Relaxed structures: Ga2AlP2As

Hydrostatic pressure was applied to Ga2AlP2As. The atoms and the lattice relaxed at each pressure.

Ga2AlP2As (P3m1), at 2 GPa, relaxed in PBEsol (VASP):
{"group": "P3m1", "cell": {"a": 3.871, "c": 9.492}, "sites": [["Al", "1b", "1/3", "2/3", 0.3266], ["As", "1c", "2/3", "1/3", 0.4182], ["Ga", "1a", 0, 0, 0.9993], ["Ga", "1c", "2/3", "1/3", 0.674], ["P", "1a", 0, 0, 0.7529], ["P", "1b", "1/3", "2/3", 0.0792]]}

Ga2AlP2As (P3m1), at 4 GPa, relaxed in PBEsol (VASP):
{"group": "P3m1", "cell": {"a": 3.843, "c": 9.425}, "sites": [["Al", "1b", "1/3", "2/3", 0.3264], ["As", "1c", "2/3", "1/3", 0.4184], ["Ga", "1a", 0, 0, 0.9993], ["Ga", "1c", "2/3", "1/3", 0.6741], ["P", "1a", 0, 0, 0.7528], ["P", "1b", "1/3", "2/3", 0.079]]}

Ga2AlP2As (P3m1), at 6 GPa, relaxed in PBEsol (VASP):
{"group": "P3m1", "cell": {"a": 3.817, "c": 9.364}, "sites": [["Al", "1b", "1/3", "2/3", 0.3263], ["As", "1c", "2/3", "1/3", 0.4186], ["Ga", "1a", 0, 0, 0.9993], ["Ga", "1c", "2/3", "1/3", 0.6741], ["P", "1a", 0, 0, 0.7528], ["P", "1b", "1/3", "2/3", 0.0789]]}
